Sc4PtAg2Ga (R-3m)

Sc4PtAg2Ga was modelled from Sc4PtCu2Ga (R-3m) by replacing Cu by Ag.

How was it computed?
Structure relaxed by r2SCAN in our DFT code. Relaxed separately: the hybrid HSE06 (our DFT code), PBEsol (our DFT code) and the machine-learned potential PET-OMat-S.

Computing times, on virtual CPUs of a shared AMD EPYC server
Method | k-points | One run
r2SCAN (our DFT code) | 9×9×9 | 95 s on 1 CPU
PBEsol (our DFT code) | 9×9×9 | 50 s on 1 CPU
r2SCAN+rVV10 (our DFT code) | 9×9×9 | 66 s on 1 CPU
TM (VASP) | 9×9×9 | not given
HSE06 (our DFT code) | 7×7×7 | 71 s on 8 CPUs
HSE12s (our DFT code) | 7×7×7 | 91 s on 8 CPUs
PET-OMat-S | n/a | under 1 s on 1 CPU
One run is the wall time to compute the 8-atom cell from scratch, at fixed geometry with those k-points, plus any analysis of its bands, orbitals and charges, which differs between methods.

HSE06 tends to make a metal's bands too wide and its moments too large, so a GGA is often nearer to measurement. The density of states is a broadened average over interpolated bands, and can be 20% or more from the value at the Fermi level itself.

Where are the atoms?
Trigonal, R-3m (No. 166, hexagonal axes), with a = 4.756 Å, c = 23.254 Å
Sc 6c (0, 0, 0.1213), 6c (0, 0, 0.3720)
Ag 6c (0, 0, 0.2455)
Ga 3b (0, 0, 1/2)
Pt 3a (0, 0, 0)

What does the calculation predict?
Property | Method and value
Formation energy (eV/atom) | r2SCAN gives −0.682, HSE06 gives −0.704, PBEsol gives −0.651, PET-OMat-S gives −0.636
Volume per atom (Å³) | r2SCAN gives 18.98, HSE06 gives 19.16, PBEsol gives 18.49, PET-OMat-S gives 19.32
Bulk modulus (GPa) | r2SCAN gives 102, PBEsol gives 104, PET-OMat-S gives 91
Density of states at E_F (states/eV per atom) | r2SCAN gives 0.69, HSE06 gives 0.52, PBEsol gives 0.80
Shear modulus (GPa) | r2SCAN gives 39, PBEsol gives 38, PET-OMat-S gives 35
Debye temperature from elasticity (K) | r2SCAN gives 290, PBEsol gives 286, PET-OMat-S gives 276
Highest phonon at Γ (cm⁻¹) | PBEsol gives 228, PET-OMat-S gives 218

It has no band gap in r2SCAN, and the states at the Fermi level are mainly Sc d. It has none in HSE06 or HSE12s either.

What is known of its stability?
At 0 K, PBEsol finds no imaginary vibration at the zone centre.